Relaxed structures: Mo2S3Se

In a sheet of Mo2S3Se, every Mo atom was replaced by V, W or Re. Each began in the structure of Mo2S3Se, and the atoms and the in-plane lattice relaxed within its symmetry.

A sheet of Mo2S3Se, relaxed in PBEsol (GPAW):
6
Lattice="5.4869 0 0 0 3.171 0 0 0 16.293" pbc="T T F"
S 3.659 0 6.54
S 0.913 1.585 6.511
Mo 0.014 0 8.069
Mo 2.73 1.585 8.069
S 0.914 1.585 9.614
Se 3.659 0 9.782

A sheet of V2S3Se, spin-polarized, relaxed in PBEsol (GPAW):
6
Lattice="5.4796 0 0 0 3.1634 0 0 0 16.1776" pbc="T T F"
S 0.913 1.582 6.523
S 3.654 0 6.572
V 0.019 0 8.001
V 2.72 1.582 7.998
S 0.911 1.582 9.485
Se 3.655 0 9.662

A sheet of V2S3Se, spin-polarized, relaxed in LDA (VASP) (doubtful):
6
Lattice="5.4177 0 0 0 3.1271 0 0 0 16.1776" pbc="T T F"
S 0.901 1.564 6.532
S 3.612 0 6.591
V 0.03 0 8
V 2.68 1.564 7.998
S 0.901 1.564 9.475
Se 3.615 0 9.646

A sheet of W2S3Se, relaxed in PBEsol (GPAW):
6
Lattice="5.496 0 0 0 3.1766 0 0 0 16.2856" pbc="T T F"
S 3.665 0 6.526
S 0.914 1.588 6.497
W 0.013 0 8.064
W 2.735 1.588 8.064
S 0.915 1.588 9.618
Se 3.665 0 9.787

A sheet of Re2S3Se, unstable to distortion according to a learned potential, relaxed in PBEsol (GPAW):
6
Lattice="5.6933 0 0 0 3.0266 0 0 0 16.2451" pbc="T T F"
S 0.913 1.513 6.337
S 3.857 0 6.691
Re 0.207 0 8.038
Re 2.556 1.513 8.034
Se 3.866 0 9.594
S 0.937 1.513 9.744

A sheet of V2S3Se, held on the lattice of Mo2S3Se, spin-polarized, relaxed in PBEsol (GPAW):
6
Lattice="5.487 0 0 0 3.1709 0 0 0 16.293" pbc="T T F"
S 3.659 0 6.631
S 0.914 1.585 6.581
V 0.019 0 8.058
V 2.724 1.585 8.055
S 0.912 1.585 9.541
Se 3.66 0 9.718

A sheet of V2S3Se, held on the lattice of Mo2S3Se, spin-polarized, relaxed in LDA (VASP) (doubtful):
6
Lattice="5.4517 0 0 0 3.1515 0 0 0 16.293" pbc="T T F"
S 0.904 1.576 6.592
S 3.636 0 6.66
V 0.036 0 8.057
V 2.692 1.576 8.053
S 0.907 1.576 9.529
Se 3.637 0 9.694
